Computed properties of Ba3Fe2PbSe9 (P-3m1)

Ba3Fe2PbSe9 was derived from Ba3Fe2PbO9 (P-3m1) by replacing O by Se.

Method
Structure relaxed by PBEsol in our DFT code. Relaxed separately: the hybrid HSE06 (our DFT code).

Computing times, on virtual CPUs of a shared AMD EPYC server
Method | k-points | One run
PBEsol (our DFT code) | 6×6×4 | 98 s on 2 CPUs
r2SCAN (our DFT code) | 6×6×4 | 2.9 min on 2 CPUs
HSE06 (our DFT code) | 6×6×4 | 1.7 min on 16 CPUs
One run is the wall time to compute the 15-atom cell from scratch, at fixed geometry with those k-points, plus any analysis of its bands, orbitals and charges, which differs between methods.

The cell's proportions changed by 25% as it relaxed. A machine-learned potential finds that this structure, once disturbed, distorts and gains at least 113 meV per atom. HSE06 tends to make a metal's bands too wide and its moments too large, so a GGA is often nearer to measurement. Bulk Ba3Fe2PbSe9 was computed with parallel spins. At its relaxed geometry under PBEsol, one antiparallel start ends about 100 meV per magnetic atom higher, and no other order was tried.

Structure
The crystal is trigonal (P-3m1). Its primitive cell in fractional coordinates:
a, b, c = 6.706, 6.706, 10.348 Å; α, β, γ = 90°, 90°, 120°
Se 0.5 0 0
Se 0 0.5 0
Se 0.5 0.5 0
Se 0.165 0.835 0.7168
Se 0.835 0.165 0.2832
Se 0.165 0.3299 0.7168
Se 0.835 0.6701 0.2832
Se 0.6701 0.835 0.7168
Se 0.3299 0.165 0.2832
Fe 0.3333 0.6667 0.8505
Fe 0.6667 0.3333 0.1495
Ba 0 0 0
Ba 0.3333 0.6667 0.2533
Ba 0.6667 0.3333 0.7467
Pb 0 0 0.5

Stability
At 0 K, PBEsol finds it unstable, with imaginary vibration at the zone centre (down to 37i cm⁻¹).

Properties
Property | PBEsol | HSE06
Formation energy (eV/atom) | −0.835 | −0.936
Spin moment per atom (μB) | 0.40 | 0.44
Volume per atom (Å³) | 26.87 | 29.32
Bulk modulus (GPa) | 41 | n/a

It has no band gap in PBEsol, and the states at the Fermi level are mainly Se p and Fe d. It has none in HSE06 either. r2SCAN-L in the program VASP has no result, as it failed a test of convergence. PBEsol+DMFT in the program w2dynamics has no result, as it moved more charge than its fixed density allows.